Orthorhombic Al2SnO5 from first principles

This crystal was derived from Ga2SnO5 (Pnma; itself made from Al2SiO5 by substitution) by replacing Ga by Al.

Structure relaxed by PBEsol in the program Quantum ESPRESSO. Relaxed separately: the machine-learned potential SevenNet-l3i5.

Computing times, on virtual CPUs of a shared server
Method | k-points | One run
PBEsol (Quantum ESPRESSO) | 3×4×3 | 2.5 min on 16 CPUs
SevenNet-l3i5 | n/a | 2.1 s on 1 CPU
One run is the wall time to compute the 32-atom cell from scratch, at fixed geometry with those k-points, plus any analysis of its bands, orbitals and charges, which differs between methods.

data_Al2SnO5
_symmetry_space_group_name_H-M 'Pnma'
_symmetry_Int_Tables_number 62
_cell_length_a 7.884
_cell_length_b 6.211
_cell_length_c 7.683
_cell_angle_alpha 90
_cell_angle_beta 90
_cell_angle_gamma 90
loop_
_atom_site_label
_atom_site_fract_x
_atom_site_fract_y
_atom_site_fract_z
O1 0.1919 0.0213 0.1419
O2 0.4987 0.25 0.0512
O3 0.0798 0.25 0.8583
O4 0.3846 0.25 0.3968
Al1 0 0 0
Al2 0.3185 0.25 0.1759
Sn1 0.176 0.25 0.6181

Sn has 5 O at 1.91 to 2.37 Å.

Property | Method and value
Band gap (eV) | PBEsol gives 2.54
Formation energy (eV/atom) | PBEsol gives −2.440, SevenNet-l3i5 gives −2.382
Volume per atom (Å³) | PBEsol gives 11.76, SevenNet-l3i5 gives 12.11
Bulk modulus (GPa) | SevenNet-l3i5 gives 126

In PBEsol the gap is nearly direct; the valence edge is mainly O p.

At 0 K, SevenNet-l3i5 finds it unstable, with imaginary vibration at the zone centre (down to 78i cm⁻¹).